Relaxed structures: ZrPdGe

Films of ZrPdGe with (010) faces were cut to different thicknesses. Each has the bulk's composition, and bare surfaces. Indices refer to the conventional cell of the ordered crystal (P21/m). The in-plane lattice was held at the bulk's, and all atoms relaxed.

The (010) surface of ZrPdGe (P21/m), 3.9 Å film, relaxed in r2SCAN:
18
Lattice="11.5437 0.0034 0 -0.0206 6.7226 0 0 0 14.973" pbc="T T F"
Ge 8.564 1.565 5.843
Pd 7.606 3.864 5.997
Pd 11.143 1.22 6.129
Ge 11.424 5.203 6.311
Ge 4.096 1.991 6.479
Pd 6.959 6.469 6.768
Zr 2.024 0.117 7.181
Zr 4.951 4.618 7.225
Zr 1.682 3.346 7.406
Zr 9.841 3.38 7.567
Zr 6.572 2.108 7.748
Zr 9.499 6.609 7.792
Pd 4.565 0.257 8.205
Ge 7.427 4.735 8.494
Ge 0.099 1.523 8.662
Pd 0.38 5.506 8.844
Pd 3.917 2.862 8.976
Ge 2.959 5.161 9.13

The (010) surface of ZrPdGe (P21/m), 3.9 Å film, relaxed in PBEsol:
18
Lattice="11.4501 -0.0001 0 -0.0224 6.6686 0 0 0 14.973" pbc="T T F"
Ge 8.496 1.586 5.923
Pd 7.623 3.886 6.071
Pd 11.051 1.217 6.162
Ge 11.284 5.176 6.305
Ge 4.123 1.916 6.46
Pd 6.864 6.46 6.765
Zr 2.023 0.11 7.136
Zr 4.912 4.557 7.121
Zr 1.663 3.3 7.304
Zr 9.764 3.368 7.669
Zr 9.405 6.559 7.837
Zr 6.515 2.112 7.852
Pd 4.563 0.209 8.208
Ge 7.305 4.752 8.513
Ge 0.144 1.492 8.668
Pd 0.377 5.452 8.811
Pd 3.805 2.782 8.902
Ge 2.932 5.082 9.05

The (010) surface of ZrPdGe (P21/m), 5.9 Å film, relaxed in r2SCAN:
27
Lattice="11.5437 0.0034 0 -0.0206 6.7226 0 0 0 16.946" pbc="T T F"
Ge 4.637 1.639 6.317
Ge 10.749 5.122 6.283
Zr 1.409 3.592 6.533
Zr 2.35 0.066 6.575
Pd 11.08 0.986 6.634
Ge 8.68 1.817 6.639
Zr 4.74 4.393 6.612
Pd 6.793 0.104 6.714
Pd 8.28 4.313 6.81
Ge 1.046 1.611 8.473
Zr 6.503 2.266 8.473
Pd 3.408 2.447 8.473
Zr 10.278 3.259 8.473
Ge 2.839 4.874 8.473
Ge 6.614 5.071 8.473
Pd 0.438 5.683 8.473
Zr 9.21 6.51 8.473
Pd 4.575 6.697 8.473
Pd 8.28 4.313 10.136
Pd 6.793 0.104 10.232
Pd 11.08 0.986 10.312
Ge 8.68 1.817 10.307
Zr 4.74 4.393 10.334
Zr 2.35 0.066 10.371
Zr 1.409 3.592 10.412
Ge 4.637 1.639 10.629
Ge 10.749 5.122 10.663

The (010) surface of ZrPdGe (P21/m), 5.9 Å film, relaxed in PBEsol:
27
Lattice="11.4501 -0.0001 0 -0.0224 6.6686 0 0 0 16.946" pbc="T T F"
Ge 4.623 1.61 6.331
Ge 10.638 5.088 6.291
Zr 2.334 0.054 6.58
Pd 10.99 0.979 6.641
Ge 8.609 1.804 6.623
Zr 1.388 3.554 6.563
Zr 4.712 4.355 6.625
Pd 6.737 0.102 6.705
Pd 8.195 4.281 6.809
Ge 1.05 1.581 8.473
Zr 6.465 2.259 8.473
Pd 3.397 2.425 8.473
Zr 10.191 3.221 8.473
Ge 2.813 4.836 8.473
Ge 6.558 5.045 8.473
Pd 0.414 5.636 8.473
Zr 9.121 6.464 8.473
Pd 4.545 6.647 8.473
Pd 8.195 4.281 10.137
Pd 6.737 0.102 10.241
Pd 10.99 0.979 10.305
Ge 8.609 1.804 10.323
Zr 4.712 4.355 10.321
Zr 2.334 0.054 10.366
Zr 1.388 3.554 10.383
Ge 4.623 1.61 10.615
Ge 10.638 5.088 10.655

The (010) surface of ZrPdGe (P21/m), 7.9 Å film, relaxed in r2SCAN:
36
Lattice="11.5437 0.0034 0 -0.0206 6.7226 0 0 0 18.919" pbc="T T F"
Ge 4.574 1.658 6.341
Ge 10.844 5.121 6.294
Ge 8.675 1.763 6.397
Pd 6.721 0.097 6.606
Pd 11.116 0.983 6.599
Zr 1.52 3.637 6.648
Zr 2.377 0.027 6.66
Pd 8.314 4.271 6.711
Zr 4.694 4.396 6.685
Zr 6.607 2.273 8.337
Zr 10.219 3.187 8.323
Zr 9.169 6.524 8.3
Ge 6.679 5.085 8.413
Ge 1.047 1.627 8.475
Pd 4.645 6.706 8.528
Pd 3.44 2.474 8.561
Pd 0.459 5.688 8.569
Ge 2.872 4.92 8.7
Ge 8.651 1.806 10.219
Pd 6.878 0.02 10.391
Pd 11.064 1.038 10.35
Pd 8.083 4.252 10.358
Ge 10.477 5.099 10.444
Ge 4.844 1.641 10.506
Zr 2.354 0.201 10.619
Zr 1.304 3.539 10.596
Zr 4.916 4.453 10.582
Zr 6.829 2.33 12.234
Pd 3.209 2.455 12.208
Zr 10.003 3.089 12.271
Pd 0.407 5.743 12.32
Pd 4.802 6.628 12.313
Zr 9.146 6.699 12.259
Ge 2.848 4.963 12.522
Ge 0.679 1.605 12.625
Ge 6.949 5.068 12.578

The (010) surface of ZrPdGe (P21/m), 7.9 Å film, relaxed in PBEsol:
36
Lattice="11.4501 -0.0001 0 -0.0224 6.6686 0 0 0 18.919" pbc="T T F"
Ge 10.73 5.087 6.307
Ge 4.565 1.622 6.369
Ge 8.609 1.755 6.421
Pd 6.674 0.09 6.621
Pd 11.029 0.979 6.62
Zr 2.354 0.02 6.663
Zr 1.496 3.599 6.66
Pd 8.227 4.242 6.73
Zr 4.665 4.362 6.705
Zr 6.559 2.266 8.349
Zr 10.144 3.16 8.35
Zr 9.086 6.472 8.32
Ge 6.62 5.052 8.434
Ge 1.048 1.608 8.491
Pd 4.608 6.651 8.532
Pd 3.42 2.453 8.559
Pd 0.442 5.652 8.56
Ge 2.84 4.879 8.696
Ge 8.588 1.789 10.223
Pd 6.82 0.018 10.387
Pd 10.986 1.017 10.359
Pd 8.008 4.215 10.36
Ge 10.38 5.06 10.428
Ge 4.807 1.617 10.485
Zr 2.341 0.196 10.599
Zr 1.284 3.508 10.569
Zr 4.869 4.403 10.57
Zr 6.763 2.307 12.214
Pd 3.201 2.426 12.189
Zr 9.932 3.069 12.259
Pd 0.399 5.689 12.299
Pd 4.754 6.579 12.298
Zr 9.074 6.648 12.256
Ge 2.819 4.914 12.498
Ge 0.698 1.581 12.612
Ge 6.862 5.046 12.55
